Crystal record: LiAgMoO4 (I-4)

The starting structure is a calculated one from the Alexandria database (agm005049826).

Method
PBEsol: plane-wave DFT (VASP), gave the structure
HSE06: hybrid DFT (Quantum ESPRESSO), at the PBEsol geometry
MACE-MPA-0: machine-learned potential, relaxed for itself
r2SCAN: meta-GGA DFT (Quantum ESPRESSO), at the PBEsol geometry

Computing times, on virtual CPUs of a shared AMD EPYC server
Method | k-points | One run
PBEsol (VASP) | 7×7×7 | not given
r2SCAN (Quantum ESPRESSO) | 7×7×7 | 7.5 min on 12 CPUs
mBEEF (VASP) | 7×7×7 | not given
HSE06 (Quantum ESPRESSO) | 4×4×4 | 22 min on 16 CPUs
DD-RSH-CAM (VASP) | 4×4×4 | not given
RPA@r2SCAN (VASP) | n/a | not given
HSE06+BSE (VASP) | 6×6×6 | not given
MACE-MPA-0 | n/a | under 1 s on 1 CPU
One run is the wall time to compute the 7-atom cell from scratch, at fixed geometry with those k-points, plus any analysis of its bands, orbitals and charges, which differs between methods. One run of DD-RSH-CAM (VASP) leaves out the run for its permittivity. The time of a method with +BSE in its name includes its semilocal bands and screening, but not the run whose gap it borrows. The RPA's time for a cell covers about twenty starts of its program, on the primitive cell and several k-meshes, which count as one run.

Structure
data_LiAgMoO4
_symmetry_space_group_name_H-M 'I-4'
_symmetry_Int_Tables_number 82
_cell_length_a 5.025
_cell_length_b 5.025
_cell_length_c 8.532
_cell_angle_alpha 90
_cell_angle_beta 90
_cell_angle_gamma 90
loop_
_atom_site_label
_atom_site_fract_x
_atom_site_fract_y
_atom_site_fract_z
Li1 0 0 0
O1 0.3275 0.2301 0.3716
Mo1 0.5 0 0.25
Ag1 0 0 0.5

Li has 4 O at 1.95 Å; Ag has 4 O at 2.29 Å; Mo has 4 O at 1.78 Å.

Stability
At 0 K, PBEsol finds no imaginary vibration at the zone centre. The RPA's numerical error is about 5 meV per atom in a crystal with a clear gap and 15 in one without, or at times three times that, so it doesn't resolve smaller differences. In RPA@r2SCAN (VASP), at the PBEsol geometry and so with some strain energy, this crystal's formation energy from the elements is −1.655 eV/atom.

Properties
Property | Method and value
Band gap (eV) | PBEsol gives 2.72, HSE06 gives 4.32, r2SCAN gives 3.20
Formation energy (eV/atom) | PBEsol gives −1.679
Volume per atom (Å³) | PBEsol gives 15.39, MACE-MPA-0 gives 16.91
Mean static permittivity | PBEsol gives 6.4
Bulk modulus (GPa) | PBEsol gives 39, MACE-MPA-0 gives 32
Harmonic-mean electron mass (m_e) | PBEsol gives 0.915, r2SCAN gives 0.932
Mean electronic permittivity | PBEsol gives 3.68

In PBEsol the gap is indirect; the valence edge is mainly Ag d and O p. The hybrid DD-RSH-CAM in the program VASP disagrees on the band gap, giving 6.09 eV. Excitons were added by the Bethe-Salpeter equation (HSE06+BSE, in VASP), on r2SCAN bands moved rigidly to the gap of HSE06. In tests, such excitons' binding energies lay 10 to 90% above those of published calculations. The ions are held still. In a polar crystal their screening weakens the real binding, at times severalfold if it is well under 1 eV. The equation's k-mesh and limited bands can put its refractive index 5% off, or 10% near the absorption edge. HSE06's gap is often 1 to 3 eV too narrow in a wide-gap crystal, and about 1 eV in a thin film, which puts the excitons too low by as much, and an index up to 15% too high. In HSE06+BSE, the lowest direct exciton's binding energy is 1.37 eV, the lowest bright exciton's energy is 3.07 eV and the mean refractive index at 589 nm is 2.06. The binding energy counts from the smallest direct gap, and that exciton is bright.